Crystal record: Li2SmNd (Fm-3m)

The starting structure is that of SmNdZn2 (Fm-3m), with Zn replaced by Li.

PBEsol: plane-wave DFT (our DFT code), gave the structure
PET-OMat-S: machine-learned potential, relaxed for itself
r2SCAN: meta-GGA DFT (our DFT code), relaxed for itself

Computing times, on virtual CPUs of a shared Intel Xeon (Granite Rapids) server
Method | k-points | One run
PBEsol (our DFT code) | 9×9×9 | 4 min on 1 CPU
r2SCAN (our DFT code) | 9×9×9 | 2.5 min on 1 CPU
PET-OMat-S | n/a | under 1 s on 1 CPU
One run is the wall time to compute the 4-atom cell from scratch, at fixed geometry with those k-points, plus any analysis of its bands, orbitals and charges, which differs between methods.

The density of states is a broadened average over interpolated bands, and can be 20% or more from the value at the Fermi level itself. PBEsol: Without U the 4f levels lie too near the Fermi level. r2SCAN: Without U the 4f levels lie too near the Fermi level. The Fermi velocity is from interpolated bands, which at times puts it 10 to 20% too low. The spins were started parallel, and another order may lie lower.

Property | Method and value
Formation energy (eV/atom) | PBEsol gives 0.177, PET-OMat-S gives 0.141, r2SCAN gives 0.179
Spin moment per atom (μB) | PBEsol gives 2.87, r2SCAN gives 2.81
Volume per atom (Å³) | PBEsol gives 28.02, PET-OMat-S gives 27.55, r2SCAN gives 31.08
Bulk modulus (GPa) | PET-OMat-S gives 26
Density of states at E_F (states/eV per atom) | PBEsol gives 4.32, r2SCAN gives 3.87
Mean Fermi velocity (10⁵ m/s) | PBEsol gives 0.7, r2SCAN gives 0.9

It has no band gap in PBEsol, and the states at the Fermi level are mainly Nd f and Sm f. Local-orbital LDA in the program PySCF has no result, as it failed a test of convergence.

At 0 K, PET-OMat-S finds no imaginary vibration in a supercell of 32 atoms. In PBEsol it is unstable against its elements.

data_Li2SmNd
_symmetry_space_group_name_H-M 'Fm-3m'
_symmetry_Int_Tables_number 225
_cell_length_a 7.654
_cell_length_b 7.654
_cell_length_c 7.654
_cell_angle_alpha 90
_cell_angle_beta 90
_cell_angle_gamma 90
loop_
_atom_site_label
_atom_site_fract_x
_atom_site_fract_y
_atom_site_fract_z
Li1 0.25 0.25 0.25
Nd1 0 0 0.5
Sm1 0 0 0